Computed properties of CsInTe (P3m1)

This crystal was derived from CsTlTe (P3m1) by replacing Tl by In.

Method
Our DFT code relaxed the cell in r2SCAN, with our DFT code's soft PAW datasets, plane waves to 500 eV, Gaussian smearing of 0.02 eV. That geometry also served for the hybrid HSE06 (our DFT code) and RPA@r2SCAN (VASP). A copy was also relaxed with PBEsol (our DFT code).

Computing times, on virtual CPUs of a shared AMD EPYC server
Method | k-points | One run
r2SCAN (our DFT code) | 6×6×4 | 24 s on 1 CPU
PBEsol (our DFT code) | 6×6×4 | 15 s on 1 CPU
MS2 (GPAW) | 6×6×4 | not given
r2SCAN0 (VASP) | 4×4×3 | not given
HSE06 (our DFT code) | 4×4×3 | 40 s on 1 CPU
RPA@r2SCAN (VASP) | n/a | not given
One run is the wall time to compute the 3-atom cell from scratch, at fixed geometry with those k-points, plus any analysis of its bands, orbitals and charges, which differs between methods. The RPA's time for a cell covers about twenty starts of its program, on the primitive cell and several k-meshes, which count as one run.

Spin-orbit coupling is left out of the properties listed below, though the crystal holds Te. The RPA's numerical error is about 5 meV per atom in a crystal with a clear gap and 15 in one without, or at times three times that, so it doesn't resolve smaller differences.

Structure
The crystal is trigonal, P3m1 (No. 156), with a = 4.738 Å, c = 6.948 Å. Its sites are Te 1c (2/3, 1/3, 0.629); Cs 1a (0, 0, 0.002); In 1b (1/3, 2/3, 0.420).

Stability
At 0 K, r2SCAN finds no imaginary vibration at the zone centre.

Properties
Property | Method and value
Band gap (eV) | r2SCAN gives 1.32, HSE06 gives 1.50, PBEsol gives 1.07
Formation energy (eV/atom) | r2SCAN gives −0.756, PBEsol gives −0.574, RPA@r2SCAN gives −0.712
Volume per atom (Å³) | r2SCAN gives 45.03, PBEsol gives 42.74
Mean static permittivity | r2SCAN gives 10.5
Bulk modulus (GPa) | PBEsol gives 16
Harmonic-mean electron mass (m_e) | r2SCAN gives 0.365, PBEsol gives 0.474

In r2SCAN the gap is indirect; the valence edge is mainly Te p and In s. r2SCAN0 typically makes a semiconductor's gap 0.7 eV too wide. The hybrid r2SCAN0 in the program VASP disagrees on the band gap, giving 2.28 eV. AK13 in the program VASP disagrees on the band gap, giving 2.18 eV. The cohesive energies that follow leave out zero-point motion and spin-orbit coupling. Auxiliary-field quantum Monte Carlo (AFQMC, in our DFT code with VASP) gives a cohesive energy of 2.63 ± 0.07 eV/atom at the r2SCAN geometry, while PBEsol gives 2.68, r2SCAN gives 2.54, Hartree-Fock gives 1.42 and the RPA on Hartree-Fock's orbitals gives 2.35.